Relaxed structures: SnSi4C3Ge2

In SnSi4C3Ge2, one Ge atom in 6 (site 2 of 2) was replaced by P or As. All runs used one cell of 30 atoms, in which the atoms and the lattice relaxed.

SnSi4C3Ge2 (Cm), relaxed in PBE (VASP):
{"group": "Cm", "cell": {"a": 6.061, "b": 3.498, "c": 14.967, "beta": 97.78}, "sites": [["C", "2a", 0.0997, 0.5, 0.7994], ["C", "2a", 0.1337, 0, 0.4008], ["C", "2a", 0.3988, 0, 0.1966], ["Ge", "2a", 0.3655, 0.5, 0.5968], ["Ge", "2a", 0.4988, 0.5, 0.9964], ["Si", "2a", 0.0566, 0.5, 0.6697], ["Si", "2a", 0.312, 0.5, 0.4356], ["Si", "2a", 0.3565, 0, 0.0696], ["Si", "2a", 0.4448, 0.5, 0.8351], ["Sn", "2a", 0.0834, 0, 0.25]]}

P substituting for Ge (site 2 of 2) in SnSi4C3Ge2 (Cm), 1 in 6, relaxed in PBE (VASP):
30
Lattice="-0.0002 6.0402 -0.0002 5.2307 3.0199 -0.0004 -1.7427 -1.0061 -14.7649" pbc="T T T"
Si 1.772 1.023 -13.77
Si -0.031 4.043 -13.769
Si 3.486 3.992 -13.769
C 1.756 1.014 -11.896
C -0.017 4.034 -11.894
C 3.485 4.009 -11.895
Sn -0.002 2.012 -11.097
Sn 3.485 2.012 -11.061
Sn 1.741 5.033 -11.098
C 0.001 2.017 -8.856
C 1.747 5.032 -8.856
C 3.485 2.012 -8.839
Si 0.003 0.002 -8.349
Si 1.741 3.022 -8.334
Si 3.487 6.037 -8.335
Ge 0.003 0.001 -5.961
Ge 1.744 3.022 -5.935
Ge 3.489 6.04 -5.935
Si 1.736 1.002 -4.846
Si 0.001 4.041 -4.846
Si 3.5 4.021 -4.846
C 1.732 1 -2.923
C 0.003 4.047 -2.923
C 3.506 4.02 -2.923
Si 0.004 0.002 -2.416
Si 1.747 3.022 -2.443
Si 3.49 6.042 -2.443
Ge 1.742 3.019 -0.073
Ge 3.485 6.039 -0.073
P 5.229 3.019 -0.004

As substituting for Ge (site 2 of 2) in SnSi4C3Ge2 (Cm), 1 in 6, relaxed in PBE (VASP):
30
Lattice="0.0003 6.0678 0.0003 5.2553 3.0341 0.0006 -1.7531 -1.0122 -14.8061" pbc="T T T"
Si 1.728 0.998 -13.778
Si 0.019 4.031 -13.778
Si 3.501 4.069 -13.778
C 1.753 1.012 -11.903
C -0.008 4.046 -11.903
C 3.5 4.038 -11.902
Sn -0.003 2.021 -11.103
Sn 3.5 2.021 -11.096
Sn 1.749 5.055 -11.103
C -0.001 2.024 -8.868
C 3.501 2.021 -8.866
C 1.752 5.055 -8.868
Si 0 0 -8.359
Si 1.75 3.034 -8.354
Si 3.502 6.066 -8.353
Ge 0.001 0 -5.965
Ge 1.752 3.035 -5.958
Ge 3.505 6.068 -5.958
Si 1.751 1.011 -4.878
Si 0 4.048 -4.878
Si 3.506 4.044 -4.877
C 1.75 1.01 -2.954
C 3.51 4.044 -2.953
C 0.002 4.052 -2.953
Si 0.003 0.002 -2.506
Si 1.754 3.035 -2.455
Si 3.506 6.069 -2.455
Ge 1.751 3.033 -0.067
Ge 3.503 6.067 -0.066
As -0.001 0 -0.036
